Relaxed structures: Sn

In pure Sn, every Sn atom was replaced by C or Si. Each began in the structure of Sn, and the atoms and the lattice relaxed within its symmetry.

C (Fd-3m), relaxed in PBE (VASP):
{"group": "Fd-3m", "origin": 2, "cell": {"a": 3.573}, "sites": [["C", "8b", 0.125, 0.125, 0.625]]}
